Relaxed structures: GeSiO4

In GeSiO4, one Si atom in 6 was replaced by Al or Ga. All runs used one cell of 36 atoms, in which the atoms and the lattice relaxed.

Al substituting for Si in GeSiO4 (C2), 1 in 6, spin-polarized, relaxed in PBEsol:
36
Lattice="-0.0339 -0.0016 -8.466 4.4925 -7.634 0.0173 -4.5247 -7.6529 -0.02" pbc="T T T"
O -0.041 -1.614 -8.455
O -0.042 -11.779 -8.382
Ge -1.491 -7.477 -8.013
Ge -1.539 -12.561 -7.903
Ge 2.961 -10.013 -7.901
O -2.717 -6.227 -7.915
O 1.773 -8.724 -7.821
O 1.765 -3.65 -7.829
O -1.218 -8.131 -6.431
O 3.035 -5.652 -6.31
O -1.444 -3.122 -6.345
Si -1.536 -2.731 -4.767
Al -1.51 -7.79 -4.738
Si 2.974 -5.264 -4.732
O 1.967 -9.103 -4.555
O -2.677 -6.536 -4.515
O 1.836 -4.135 -4.491
O -0.123 -12.368 -4.223
O -0.075 -2.345 -4.19
O 0.041 -7.348 -4.081
O -2.063 -9.276 -4.034
O -2.099 -4.01 -3.958
O 2.586 -6.609 -3.921
Si 1.344 -12.861 -3.712
Si 1.527 -7.813 -3.682
Si 1.404 -2.788 -3.696
O 1.566 -8.252 -2.11
O -3.225 -5.579 -2.139
O 1.379 -3.138 -2.105
O -1.841 -8.777 -0.669
Ge -3.053 -10.037 -0.556
O 2.73 -6.183 -0.587
O -1.824 -3.647 -0.618
Ge 1.45 -12.542 -0.532
Ge 1.536 -7.465 -0.55
O -0.005 -6.707 -0.183

Ga substituting for Si in GeSiO4 (C2), 1 in 6, spin-polarized, relaxed in PBEsol:
36
Lattice="-0.0104 0.0113 -8.4675 4.4798 -7.5992 0.0166 -4.5188 -7.6222 0.0042" pbc="T T T"
O -0.001 -11.701 -8.387
O -0.012 -1.572 -8.424
Ge -1.461 -7.448 -8.018
Ge -1.492 -12.47 -7.874
Ge 2.975 -9.943 -7.894
O -2.671 -6.182 -7.881
O 1.785 -8.657 -7.816
O 1.81 -3.589 -7.813
O -1.174 -8.199 -6.478
O 3.098 -5.578 -6.3
O -1.442 -3.102 -6.343
Si -1.533 -2.72 -4.765
Ga -1.518 -7.758 -4.732
Si 2.986 -5.227 -4.717
O -2.818 -6.523 -4.552
O 1.922 -9.084 -4.539
O 1.792 -4.156 -4.468
O -0.072 -2.305 -4.2
O -0.142 -12.244 -4.141
O 0.079 -7.199 -4.058
O -2.06 -4.026 -3.969
O -1.998 -9.316 -3.932
O 2.652 -6.609 -3.943
Si 1.327 -12.796 -3.692
Si 1.541 -7.764 -3.681
Si 1.381 -2.798 -3.672
O 1.577 -8.198 -2.107
O -3.167 -5.578 -2.124
O 1.296 -3.16 -2.084
O -1.863 -8.72 -0.714
O 2.733 -6.136 -0.577
O -1.801 -3.622 -0.619
Ge 1.47 -12.489 -0.517
Ge -3.06 -9.988 -0.536
Ge 1.535 -7.413 -0.546
O -0.011 -6.665 -0.186
